Crystal record: MgLaNi2Ge2 (P-3m1)

MgLaNi2Ge2 was modelled from MgLaNi2Si2 (P-3m1) by replacing Si by Ge.

How was it computed?
Our DFT code relaxed the cell in r2SCAN, with our DFT code's soft PAW datasets, plane waves to 500 eV, Gaussian smearing of 0.1 eV. A copy was also relaxed with PBEsol (our DFT code).

Computing times, on virtual CPUs of a shared Intel Xeon server
Method | k-points | One run
r2SCAN (our DFT code) | 12×12×6 | 93 s on 1 CPU
PBEsol (our DFT code) | 12×12×6 | 62 s on 1 CPU
LAK (VASP) | 12×12×6 | not given
HSE06 (our DFT code) | 10×10×5 | 48 s on 8 CPUs
PBEsol+DMFT (w2dynamics) | 12×12×6 | not given
One run is the wall time to compute the 6-atom cell from scratch, at fixed geometry with those k-points, plus any analysis of its bands, orbitals and charges, which differs between methods. DMFT's k-points and times are for primitive cells, which can have fewer atoms, and one run covers its bands and all the iterations of its loop.

The properties listed below are for a state with no moment on Ni. The plasma energy is the unscreened one, from the bands' slopes on the Fermi surface, which was sampled on a fine grid of its own, and not on the k-mesh. It is not the plasmon's energy, which is shifted by transitions between bands. Among metals that have been measured, Drude fits to optical data mostly come within 10% of such values for simple and noble metals. They are up to about 40% lower for transition metals and their compounds, and lower still for strongly correlated ones. The mean over directions is a root mean square. The resistivity is only the part that phonons cause in a perfect, ordered crystal, by the Boltzmann equation with harmonic phonons and no thermal expansion. In tests, half of 74 compounds measured 1.1 to 2 times r2SCAN's value, or 1.2 to 2.1 times PBEsol's, in part from their defects. A quarter measured more, carbides often several times as much, and a few about a third less than was computed. With a mean free path under about 3 nm a real metal's resistivity begins to saturate. That is left out, and may be why PBEsol puts titanium's and vanadium's about 25% high. Vanadium's is 60% high in r2SCAN, which makes its coupling too strong. The mean over directions is the inverse of the mean conductivity, and is near a polycrystal's value.

Where are the atoms?
data_MgLaNi2Ge2
_symmetry_space_group_name_H-M 'P-3m1'
_symmetry_Int_Tables_number 164
_cell_length_a 4.167
_cell_length_b 4.167
_cell_length_c 7.042
_cell_angle_alpha 90
_cell_angle_beta 90
_cell_angle_gamma 120
loop_
_atom_site_label
_atom_site_fract_x
_atom_site_fract_y
_atom_site_fract_z
Mg1 0 0 0.5
Ge1 0.6667 0.3333 0.2902
Ni1 0.3333 0.6667 0.355
La1 0 0 0

What is known of its stability?
At 0 K, r2SCAN finds an imaginary vibration in a supercell of 384 atoms, which may only come from too few k-points, though PBEsol finds no imaginary vibration in a supercell of 192 atoms.

What does the calculation predict?
Formation energy (eV/atom): r2SCAN gives −0.615, PBEsol gives −0.622
Volume per atom (Å³): r2SCAN gives 17.65, PBEsol gives 17.25
Resistivity from phonons at 300 K (mean over directions), in μΩ cm: PBEsol gives 49.1
Drude plasma energy (mean over directions), in eV: r2SCAN gives 4.47, PBEsol gives 4.29

It has no band gap in r2SCAN. It has none in HSE06 either. GAM in the program VASP disagrees on the formation energy, giving −0.424 eV/atom. Dynamical mean-field theory (PBEsol+DMFT in w2dynamics; U = 8.5 eV and J = 0.93 eV on Ni d; no 4f states) describes the paramagnet at 600 K. Such results depend on U and J. The paramagnet is a Fermi liquid. It has a mass enhancement of 1.2 and no large unscreened d moment.